Relaxed structures: In5Al3Sb8

One point defect at a time was put into In5Al3Sb8: In vacancy (site 4 of 5); Sb vacancy (site 6 of 8); Al interstitial. The perfect cell has 48 atoms. Its lattice was held, and the atoms relaxed.

In5Al3Sb8 (Cm), relaxed in r2SCAN:
{"group": "Cm", "cell": {"a": 7.854, "b": 4.534, "c": 29.745, "beta": 95.05}, "sites": [["Al", "2a", 0.2495, 0.5, 0.2486], ["Al", "2a", 0.3768, 0, 0.1305], ["Al", "2a", 0.4985, 0, 0.4955], ["In", "2a", 0.0024, 0, 0.0073], ["In", "2a", 0.1243, 0, 0.3726], ["In", "2a", 0.126, 0.5, 0.878], ["In", "2a", 0.2496, 0, 0.7487], ["In", "2a", 0.3733, 0.5, 0.6196], ["Sb", "2a", 0.0286, 0.5, 0.5856], ["Sb", "2a", 0.0344, 0, 0.1032], ["Sb", "2a", 0.1561, 0, 0.4684], ["Sb", "2a", 0.1577, 0.5, 0.9734], ["Sb", "2a", 0.2796, 0.5, 0.3386], ["Sb", "2a", 0.2813, 0, 0.8441], ["Sb", "2a", 0.405, 0.5, 0.7149], ["Sb", "2a", 0.407, 0, 0.2211]]}

A neutral In vacancy (site 4 of 5) in In5Al3Sb8 (Cm), 48-atom cell, spin-polarized, relaxed in r2SCAN:
47
Lattice="-6.8015 -3.9269 0 -6.8015 3.9269 0 2.2672 -1.309 -29.63" pbc="T T T"
In -6.797 -1.309 -29.478
In -2.265 -1.313 -29.478
In -4.533 2.617 -29.476
Sb -6.798 -1.308 -26.615
Sb -2.267 -1.312 -26.615
Sb -4.536 2.619 -26.613
Al -4.534 -2.618 -25.785
Al -6.801 1.308 -25.785
Al -2.266 1.308 -25.791
Sb -4.535 -2.617 -23.084
Sb -6.803 1.309 -23.084
Sb -2.266 1.308 -23.088
Al -9.07 -0.002 -22.249
Al -4.534 0.002 -22.249
Al 0.002 -0.001 -22.249
Sb -9.073 -0.002 -19.569
Sb -4.535 0.005 -19.569
Sb 0.003 -0.002 -19.57
In -6.802 -1.309 -18.545
In -2.267 -1.309 -18.545
In -4.535 2.618 -18.523
Sb -6.804 -1.308 -15.699
Sb -2.27 -1.307 -15.699
Sb -4.537 2.619 -15.669
Al -4.537 -2.604 -14.859
Al -6.814 1.304 -14.859
Al -2.259 1.304 -14.859
Sb -4.538 -2.604 -12.183
Sb -6.815 1.305 -12.183
Sb -2.262 1.306 -12.183
In -9.087 -0.006 -11.112
In -4.538 0.019 -11.112
In 0.01 -0.006 -11.113
Sb -9.429 -0.204 -8.296
Sb 0.358 -0.207 -8.299
Sb -4.538 0.414 -8.296
In -6.803 -1.31 -7.609
In -2.268 -1.307 -7.609
Sb -4.528 2.614 -5.007
Sb -6.798 -1.312 -4.704
Sb -2.263 -1.311 -4.704
In -4.53 -2.713 -3.746
In -6.717 1.353 -3.746
In -2.342 1.352 -3.742
Sb -4.532 -2.628 -0.883
Sb -6.792 1.312 -0.883
Sb -2.272 1.312 -0.881

A neutral In vacancy (site 4 of 5) in In5Al3Sb8 (Cm), 48-atom cell, spin-polarized, relaxed in PBEsol:
47
Lattice="-6.7721 -3.9099 0 -6.7721 3.9099 0 2.2574 -1.3033 -29.456" pbc="T T T"
In -6.767 -1.3 -29.338
In -2.258 -1.309 -29.338
In -4.519 2.609 -29.335
Sb -6.769 -1.3 -26.485
Sb -2.258 -1.307 -26.485
Sb -4.519 2.609 -26.482
Al -4.515 -2.605 -25.652
Al -6.773 1.303 -25.652
Al -2.257 1.303 -25.662
Sb -4.516 -2.604 -22.954
Sb -6.775 1.303 -22.954
Sb -2.256 1.303 -22.961
Al -9.032 -0.002 -22.121
Al -4.514 0.004 -22.121
Al 0.002 -0.001 -22.12
Sb -9.035 -0.004 -19.442
Sb -4.514 0.007 -19.442
Sb 0.006 -0.003 -19.442
In -6.771 -1.304 -18.421
In -2.256 -1.304 -18.421
In -4.514 2.606 -18.388
Sb -6.773 -1.303 -15.586
Sb -2.258 -1.302 -15.586
Sb -4.515 2.607 -15.543
Al -4.515 -2.591 -14.741
Al -6.786 1.296 -14.741
Al -2.245 1.296 -14.74
Sb -4.516 -2.586 -12.067
Sb -6.791 1.294 -12.067
Sb -2.241 1.294 -12.065
In -9.053 -0.012 -10.991
In -4.516 0.026 -10.991
In 0.022 -0.013 -10.991
Sb -9.456 -0.244 -8.186
Sb 0.431 -0.249 -8.189
Sb -4.517 0.492 -8.186
In -6.774 -1.305 -7.586
In -2.256 -1.301 -7.586
Sb -4.51 2.604 -5.12
Sb -6.771 -1.304 -4.693
Sb -2.256 -1.304 -4.693
In -4.514 -2.73 -3.772
In -6.664 1.364 -3.772
In -2.361 1.363 -3.768
Sb -4.515 -2.62 -0.92
Sb -6.761 1.311 -0.92
Sb -2.268 1.31 -0.918

A neutral Sb vacancy (site 6 of 8) in In5Al3Sb8 (Cm), 48-atom cell, relaxed in r2SCAN:
47
Lattice="-6.8015 -3.9269 0 -6.8015 3.9269 0 2.2672 -1.309 -29.63" pbc="T T T"
In -6.801 -1.31 -29.477
In -2.265 -1.31 -29.514
In -4.533 2.618 -29.477
Sb -11.336 -1.308 -26.613
Sb -6.803 -1.31 -26.613
Sb -2.266 -1.31 -26.635
Al -4.531 -2.614 -25.776
Al -6.803 1.31 -25.776
Al -2.269 1.304 -25.776
Sb -4.534 -2.615 -23.068
Sb -6.801 1.309 -23.067
Sb -2.27 1.307 -23.068
Al -9.069 0 -22.223
Al -4.535 0.001 -22.206
Al 0 0.001 -22.223
Sb -9.07 0 -19.537
Sb -4.537 0.001 -19.511
Sb 0 0.001 -19.537
In -11.337 -1.297 -18.485
In -6.812 -1.314 -18.485
In -2.26 -1.313 -18.487
Sb -11.338 -1.28 -15.623
Sb -6.827 -1.321 -15.623
Sb -2.247 -1.321 -15.624
Al -4.537 -2.569 -14.782
Al -6.763 1.287 -14.785
Al -2.31 1.287 -14.782
Sb -4.537 -2.546 -12.088
Sb -6.744 1.276 -12.092
Sb -2.331 1.275 -12.088
In -9.071 0.002 -11.164
In -0.003 0.001 -11.164
In -4.54 0.003 -10.757
Sb -9.062 0.002 -8.361
Sb 0.001 -0.007 -8.361
In -6.399 -1.087 -7.791
In -2.668 -1.078 -7.784
In -4.525 2.158 -7.791
Sb -6.773 -1.296 -4.863
Sb -2.29 -1.296 -4.859
Sb -4.532 2.587 -4.863
In -4.532 -2.613 -3.783
In -6.792 1.303 -3.783
In -2.27 1.305 -3.783
Sb -9.055 -2.611 -0.917
Sb -4.533 -2.634 -0.917
Sb -6.813 1.316 -0.916

A neutral Sb vacancy (site 6 of 8) in In5Al3Sb8 (Cm), 48-atom cell, relaxed in PBEsol:
47
Lattice="-6.7721 -3.9099 0 -6.7721 3.9099 0 2.2574 -1.3033 -29.456" pbc="T T T"
In -2.255 -1.304 -29.366
In -6.771 -1.304 -29.323
In -4.513 2.607 -29.323
Sb -11.287 -1.302 -26.471
Sb -6.774 -1.304 -26.471
Sb -2.256 -1.304 -26.499
Al -4.511 -2.602 -25.636
Al -6.773 1.304 -25.636
Al -2.26 1.298 -25.636
Sb -4.514 -2.602 -22.932
Sb -6.772 1.303 -22.932
Sb -2.261 1.3 -22.932
Al -6.772 -3.909 -22.091
Al -9.03 -0.001 -22.091
Al -4.516 0.001 -22.068
Sb -9.03 0 -19.409
Sb -4.518 0.002 -19.374
Sb 0 0.001 -19.409
In -11.287 -1.289 -18.356
In -6.785 -1.31 -18.356
In -2.247 -1.309 -18.359
Sb -11.289 -1.267 -15.506
Sb -6.805 -1.319 -15.506
Sb -2.231 -1.319 -15.508
Al -4.517 -2.549 -14.666
Al -6.726 1.277 -14.669
Al -2.309 1.277 -14.666
Sb -4.518 -2.498 -11.977
Sb -6.683 1.252 -11.98
Sb -2.353 1.252 -11.977
In -9.032 0.003 -11.102
In -0.004 0.001 -11.102
In -4.52 0.003 -10.534
Sb -9.021 0.004 -8.306
Sb 0.001 -0.009 -8.306
In -6.347 -1.07 -7.786
In -2.682 -1.058 -7.777
In -4.504 2.122 -7.786
Sb -6.746 -1.292 -4.878
Sb -2.277 -1.292 -4.872
Sb -4.511 2.578 -4.878
In -4.512 -2.597 -3.791
In -6.756 1.294 -3.791
In -2.265 1.296 -3.791
Sb -9.013 -2.598 -0.938
Sb -4.514 -2.625 -0.938
Sb -6.786 1.311 -0.937

A neutral Al interstitial in In5Al3Sb8 (Cm), 48-atom cell, relaxed in r2SCAN:
49
Lattice="-6.8015 -3.9269 0 -6.8015 3.9269 0 2.2672 -1.309 -29.63" pbc="T T T"
In -4.751 -5.057 -29.332
In -2.221 -1.591 -29.331
In -6.488 -1.127 -29.331
Al -9.005 -2.601 -28.732
Sb -2.203 -1.389 -26.484
Sb -11.36 -1.241 -26.49
Sb -6.654 -1.245 -26.484
Al -9.008 -2.599 -25.978
Al -4.471 -2.599 -25.643
Al -6.74 1.325 -25.643
Sb -9.011 -2.598 -23.209
Sb -4.477 -2.599 -22.996
Sb -6.743 1.33 -22.996
Al -6.781 -3.885 -22.262
Al -9.011 -0.02 -22.262
Al -4.442 0.04 -22.262
Sb -6.762 -3.896 -19.604
Sb -9.016 0.011 -19.603
Sb -4.471 0.029 -19.603
In -11.292 -1.281 -18.607
In -6.744 -1.28 -18.601
In -2.217 -1.293 -18.601
Sb -11.294 -1.28 -15.774
Sb -6.755 -1.279 -15.768
Sb -2.224 -1.284 -15.768
Al -9.027 -2.588 -14.983
Al -4.492 -2.591 -14.976
Al -6.758 1.339 -14.976
Sb -9.035 -2.584 -12.316
Sb -4.498 -2.592 -12.312
Sb -6.759 1.344 -12.312
In -6.773 -3.89 -11.318
In -9.026 0.036 -11.32
In -4.497 0.025 -11.32
Sb -6.777 -3.887 -8.492
Sb -9.019 0.046 -8.494
Sb -4.503 0.015 -8.494
In -11.298 -1.277 -7.568
In -6.772 -1.276 -7.477
In -2.235 -1.271 -7.477
Sb -11.298 -1.277 -4.746
Sb -6.767 -1.272 -4.629
Sb -2.236 -1.277 -4.629
In -9.065 -2.567 -3.692
In -4.505 -2.621 -3.688
In -6.738 1.365 -3.688
Sb -9.216 -2.479 -0.834
Sb -11.289 1.098 -0.829
Sb -6.55 1.454 -0.829

A neutral Al interstitial in In5Al3Sb8 (Cm), 48-atom cell, relaxed in PBEsol:
49
Lattice="-6.7721 -3.9099 0 -6.7721 3.9099 0 2.2574 -1.3033 -29.456" pbc="T T T"
In -4.752 -5.023 -29.19
In -2.212 -1.605 -29.191
In -6.442 -1.112 -29.191
Al -8.978 -2.583 -28.491
Sb -2.201 -1.358 -26.353
Sb -11.302 -1.242 -26.355
Sb -6.65 -1.245 -26.353
Al -8.977 -2.584 -25.752
Al -4.46 -2.583 -25.516
Al -6.719 1.324 -25.516
Sb -8.977 -2.584 -23.029
Sb -4.462 -2.585 -22.87
Sb -6.718 1.327 -22.87
Al -6.747 -3.871 -22.131
Al -8.976 -0.006 -22.131
Al -4.437 0.037 -22.131
Sb -6.734 -3.879 -19.481
Sb -8.979 0.015 -19.481
Sb -4.456 0.029 -19.481
In -11.245 -1.274 -18.495
In -6.717 -1.274 -18.488
In -2.209 -1.285 -18.488
Sb -11.244 -1.275 -15.678
Sb -6.725 -1.274 -15.669
Sb -2.213 -1.279 -15.669
Al -8.987 -2.578 -14.901
Al -4.471 -2.581 -14.894
Al -6.726 1.333 -14.894
Sb -8.996 -2.573 -12.24
Sb -4.475 -2.586 -12.235
Sb -6.724 1.338 -12.235
In -6.743 -3.873 -11.251
In -8.98 0.035 -11.252
In -4.474 0.019 -11.252
Sb -6.747 -3.871 -8.439
Sb -8.972 0.042 -8.441
Sb -4.476 0.009 -8.441
In -11.245 -1.274 -7.531
In -6.735 -1.273 -7.426
In -2.219 -1.271 -7.426
Sb -11.244 -1.275 -4.728
Sb -6.73 -1.272 -4.596
Sb -2.218 -1.276 -4.596
In -9.022 -2.558 -3.671
In -4.476 -2.618 -3.667
In -6.697 1.355 -3.667
Sb -9.217 -2.445 -0.834
Sb -11.24 1.054 -0.831
Sb -6.487 1.467 -0.831
